Relaxed structures: IrAl

Films of IrAl with (110) faces were cut to different thicknesses. Each has the bulk's composition, and bare surfaces. The in-plane lattice was held at the bulk's, and all atoms relaxed.

The (110) surface of IrAl (Pm-3m), 6.3 Å film, relaxed in PBEsol (Quantum ESPRESSO):
6
Lattice="2.9894 0 0 0 4.2277 0 0 0 17.2323" pbc="T T F"
Al 0 2.114 6.425
Ir 1.495 0 6.598
Al 0 0 8.616
Ir 1.495 2.114 8.616
Ir 1.495 0 10.635
Al 0 2.114 10.808

The (110) surface of IrAl (Pm-3m), 10.6 Å film, relaxed in PBEsol (Quantum ESPRESSO):
10
Lattice="2.9894 0 0 0 4.2277 0 0 0 21.4646" pbc="T T F"
Al 0 2.114 6.376
Ir 1.495 0 6.612
Al 0 0 8.599
Ir 1.495 2.114 8.665
Ir 1.495 0 10.732
Al 0 2.114 10.732
Ir 1.495 2.114 12.799
Al 0 0 12.865
Ir 1.495 0 14.852
Al 0 2.114 15.089

The (110) surface of IrAl (Pm-3m), 14.8 Å film, relaxed in PBEsol (Quantum ESPRESSO):
14
Lattice="2.9894 0 0 0 4.2277 0 0 0 25.6969" pbc="T T F"
Al 0 2.114 6.365
Ir 1.495 0 6.613
Al 0 0 8.589
Ir 1.495 2.114 8.677
Al 0 2.114 10.719
Ir 1.495 0 10.756
Al 0 0 12.848
Ir 1.495 2.114 12.848
Ir 1.495 0 14.941
Al 0 2.114 14.978
Ir 1.495 2.114 17.019
Al 0 0 17.108
Ir 1.495 0 19.084
Al 0 2.114 19.332

The (110) surface of IrAl (Pm-3m), 19.0 Å film, relaxed in PBEsol (Quantum ESPRESSO):
18
Lattice="2.9894 0 0 0 4.2277 0 0 0 29.9292" pbc="T T F"
Al 0 2.114 6.365
Ir 1.495 0 6.608
Al 0 0 8.583
Ir 1.495 2.114 8.682
Al 0 2.114 10.718
Ir 1.495 0 10.763
Al 0 0 12.841
Ir 1.495 2.114 12.864
Ir 1.495 0 14.965
Al 0 2.114 14.965
Al 0 0 17.088
Ir 1.495 2.114 17.065
Ir 1.495 0 19.167
Al 0 2.114 19.212
Ir 1.495 2.114 21.247
Al 0 0 21.346
Ir 1.495 0 23.321
Al 0 2.114 23.564
